Relaxed structures: InGa7As8

One point defect at a time was put into InGa7As8: In-on-Ga antisite (site 2 of 7); As vacancy (site 8 of 8); H interstitial. The perfect cell has 32 atoms. Its lattice was held, and the atoms relaxed.

InGa7As8 (Pm), relaxed in r2SCAN:
{"group": "Pm", "cell": {"a": 7.01, "b": 4.047, "c": 13.424, "beta": 100.02}, "sites": [["As", "1a", 0.0615, 0, 0.1887], ["As", "1a", 0.3164, 0, 0.9485], ["As", "1a", 0.5749, 0, 0.6838], ["As", "1a", 0.8112, 0, 0.4345], ["As", "1b", 0.0457, 0.5, 0.6795], ["As", "1b", 0.3123, 0.5, 0.4371], ["As", "1b", 0.5645, 0.5, 0.19], ["As", "1b", 0.8126, 0.5, 0.9373], ["Ga", "1a", 0.5013, 0, 0.4977], ["Ga", "1a", 0.7499, 0, 0.25], ["Ga", "1a", 0.9984, 0, 0.0023], ["Ga", "1b", 0.2498, 0.5, 0.25], ["Ga", "1b", 0.5044, 0.5, 0.0047], ["Ga", "1b", 0.75, 0.5, 0.7493], ["Ga", "1b", 0.996, 0.5, 0.4952], ["In", "1a", 0.251, 0, 0.7512]]}

InGa7As8 (Pm), relaxed in PBEsol:
{"group": "Pm", "cell": {"a": 6.996, "b": 4.042, "c": 13.398, "beta": 100.05}, "sites": [["As", "1a", 0.0615, 0, 0.1887], ["As", "1a", 0.3163, 0, 0.9484], ["As", "1a", 0.5749, 0, 0.6838], ["As", "1a", 0.8112, 0, 0.4347], ["As", "1b", 0.0459, 0.5, 0.6796], ["As", "1b", 0.3124, 0.5, 0.4371], ["As", "1b", 0.5644, 0.5, 0.1899], ["As", "1b", 0.8126, 0.5, 0.9374], ["Ga", "1a", 0.5011, 0, 0.4977], ["Ga", "1a", 0.7499, 0, 0.25], ["Ga", "1a", 0.9982, 0, 0.0023], ["Ga", "1b", 0.2498, 0.5, 0.2499], ["Ga", "1b", 0.5045, 0.5, 0.0045], ["Ga", "1b", 0.7499, 0.5, 0.7495], ["Ga", "1b", 0.9962, 0.5, 0.4951], ["In", "1a", 0.2511, 0, 0.7513]]}

A neutral In-on-Ga antisite (site 2 of 7) in InGa7As8 (Pm), 32-atom cell, relaxed in r2SCAN:
32
Lattice="-7.0099 4.0467 -0.0002 -7.0099 -4.0467 -0.0002 4.6737 0 13.2191" pbc="T T T"
Ga -7.034 0.013 0.001
Ga -0.024 -0.013 0.001
Ga -10.479 2.023 0.033
Ga -3.485 2.023 0.06
As -0.058 -0.082 2.445
As -7.068 0.082 2.445
As -3.4 -2.023 2.464
As -3.498 2.023 2.509
In -5.842 -2.023 3.315
Ga -9.346 0 3.303
Ga -2.336 0 3.303
Ga -5.846 2.023 3.3
As -9.349 -0.001 5.744
As -2.339 0.001 5.744
As -5.841 2.023 5.777
As -5.843 -2.023 5.921
Ga -8.194 2.023 6.545
Ga -4.651 0.014 6.608
Ga -1.202 2.023 6.577
Ga -4.651 4.033 6.608
As -1.267 -2.023 8.98
As -1.276 2.023 9.001
As -4.572 0.008 9.055
As 2.438 -0.008 9.055
Ga -3.502 -2.023 9.905
In -7.005 0.001 9.929
In 0.004 -0.001 9.929
Ga -3.504 2.023 9.909
As -3.504 -2.023 12.388
As -3.504 2.023 12.357
As -7.008 0 12.536
As 0.002 0 12.536

A neutral In-on-Ga antisite (site 2 of 7) in InGa7As8 (Pm), 32-atom cell, relaxed in PBEsol:
32
Lattice="-6.9956 4.0417 0.0014 -6.9956 -4.0417 0.0014 4.661 0 13.1915" pbc="T T T"
Ga -7.02 0.012 0.001
Ga -0.025 -0.012 0
Ga -10.459 2.021 0.033
Ga -3.478 2.021 0.057
As -0.057 -0.082 2.441
As -7.053 0.082 2.442
As -3.395 -2.021 2.46
As -3.491 2.021 2.504
In -5.831 -2.021 3.31
Ga -9.328 -0.001 3.298
Ga -2.333 0.001 3.297
Ga -5.832 2.021 3.295
As -9.331 0 5.736
As -2.336 0 5.734
As -5.83 2.021 5.766
As -5.832 -2.021 5.911
Ga -8.178 2.021 6.533
Ga -4.643 0.015 6.595
Ga -1.201 2.021 6.562
Ga -4.643 4.027 6.595
As -1.266 -2.021 8.964
As -4.565 0.007 9.038
As 2.43 -0.007 9.037
As -1.274 2.021 8.984
Ga -3.498 -2.021 9.888
In -6.993 0.001 9.911
In 0.003 -0.001 9.91
Ga -3.501 2.021 9.893
As -3.499 2.021 12.335
As -3.5 -2.021 12.364
As -6.997 0 12.511
As -0.001 0 12.51

A neutral As vacancy (site 8 of 8) in InGa7As8 (Pm), 32-atom cell, relaxed in r2SCAN:
31
Lattice="-7.0099 4.0467 -0.0002 -7.0099 -4.0467 -0.0002 4.6737 0 13.2191" pbc="T T T"
Ga -3.504 -2.023 0.067
Ga -6.884 0.165 0.075
Ga -6.884 3.881 0.075
As -3.44 2.023 2.343
As -3.47 -2.023 2.508
As -6.995 0.002 2.51
As 0.015 -0.002 2.51
Ga -5.804 -2.023 3.31
Ga -9.35 -0.029 3.284
Ga -2.34 0.029 3.284
Ga -5.766 2.023 3.311
As -9.366 -0.008 5.733
As -2.356 0.008 5.734
As -5.85 -2.023 5.786
As -5.853 2.023 5.839
Ga -4.663 -4.034 6.618
Ga -1.239 -2.023 6.578
Ga -4.663 -0.012 6.618
Ga -1.201 2.023 6.552
As -1.537 -2.023 9.044
As -1.266 2.023 8.983
As -4.617 -0.018 9.094
As 2.393 0.018 9.094
Ga -3.523 2.023 9.846
In -0.073 -0.091 9.861
In -7.082 0.091 9.861
Ga -3.721 -2.023 10.31
As -3.515 2.023 12.354
As -6.955 -0.006 12.472
As 0.055 0.006 12.473
Ga -5.552 -2.023 12.979

A neutral As vacancy (site 8 of 8) in InGa7As8 (Pm), 32-atom cell, relaxed in PBEsol:
31
Lattice="-6.9956 4.0417 0.0014 -6.9956 -4.0417 0.0014 4.661 0 13.1915" pbc="T T T"
Ga -3.498 -2.021 0.064
Ga -6.866 0.169 0.073
Ga -6.866 3.872 0.073
As -3.426 2.021 2.308
As -3.456 -2.021 2.503
As -6.976 0.001 2.509
As 0.02 -0.001 2.508
Ga -5.785 -2.021 3.305
Ga -9.329 -0.034 3.274
Ga -2.334 0.034 3.273
Ga -5.742 2.021 3.301
As -9.347 -0.01 5.724
As -2.351 0.01 5.722
As -5.839 -2.021 5.778
As -5.838 2.021 5.838
Ga -1.198 2.021 6.545
Ga -4.652 -4.024 6.614
Ga -1.238 -2.021 6.568
Ga -4.652 -0.018 6.614
As -1.6 -2.021 9.034
As -1.252 2.021 8.974
As -4.608 -0.028 9.091
As 2.387 0.028 9.089
In -0.084 -0.118 9.824
In -7.079 0.118 9.825
Ga -3.516 2.021 9.82
Ga -3.76 -2.021 10.381
As -3.515 2.021 12.322
As -6.936 -0.008 12.434
As 0.06 0.008 12.432
Ga -5.521 -2.021 12.917

A neutral H interstitial in InGa7As8 (Pm), 32-atom cell, relaxed in r2SCAN:
33
Lattice="-7.0099 4.0467 -0.0002 -7.0099 -4.0467 -0.0002 4.6737 0 13.2191" pbc="T T T"
Ga -3.495 -2.005 0.093
Ga -10.562 -1.924 0.067
Ga -6.94 0.036 0.081
Ga -6.947 3.722 0.167
As -3.488 -2.007 2.527
As -7.003 0.014 2.521
As -3.485 2.051 2.508
As 0.004 -0.005 2.561
Ga -5.826 -2.01 3.31
Ga -9.338 0.019 3.304
Ga -2.34 0.019 3.3
Ga -5.818 2.031 3.334
As -9.35 0.037 5.74
As -2.358 0.04 5.734
As -5.846 -1.996 5.777
As -5.848 2.069 5.782
Ga -8.201 -1.99 6.522
Ga -1.194 -1.979 6.519
Ga -4.685 0.046 6.534
Ga -4.656 -4.01 6.573
As -1.288 -1.965 8.958
As -4.641 0.097 8.973
As 2.428 0.053 9.039
As -1.276 2.053 8.963
Ga -3.552 -1.906 9.78
In -7.056 0.045 9.914
In -0.002 0.04 9.919
Ga -3.505 2.063 9.878
As -3.676 -1.635 12.234
As -3.538 1.918 12.368
As 0.052 0.041 12.527
As -7.059 0.062 12.525
H -3.208 -3.141 12.644

A neutral H interstitial in InGa7As8 (Pm), 32-atom cell, relaxed in PBEsol:
33
Lattice="-6.9956 4.0417 0.0014 -6.9956 -4.0417 0.0014 4.661 0 13.1915" pbc="T T T"
Ga -10.546 -1.96 0.083
Ga -3.484 -1.993 0.103
Ga -6.949 0.043 0.086
Ga -6.866 3.695 0.195
As -3.484 -2.006 2.53
As -7 0.015 2.523
As -3.488 2.046 2.514
As -0.002 0.002 2.572
Ga -5.816 -1.999 3.308
Ga -9.329 0.017 3.302
Ga -2.348 0.019 3.298
Ga -5.817 2.024 3.33
As -9.337 0.036 5.734
As -2.356 0.04 5.73
As -5.838 -1.99 5.77
As -5.843 2.066 5.774
Ga -8.189 -1.986 6.504
Ga -1.198 -1.978 6.503
Ga -4.681 0.048 6.521
Ga -4.657 -4.005 6.553
As -1.299 -1.963 8.94
As -1.275 2.048 8.942
As -4.639 0.112 8.96
As 2.408 0.055 9.013
Ga -3.566 -1.902 9.748
In -7.051 0.045 9.884
In -0.014 0.035 9.897
Ga -3.501 2.077 9.858
As -3.683 -1.662 12.207
As -3.532 1.948 12.344
As 0.028 0.026 12.498
As -6.999 0.053 12.489
H -3.099 -3.109 12.569
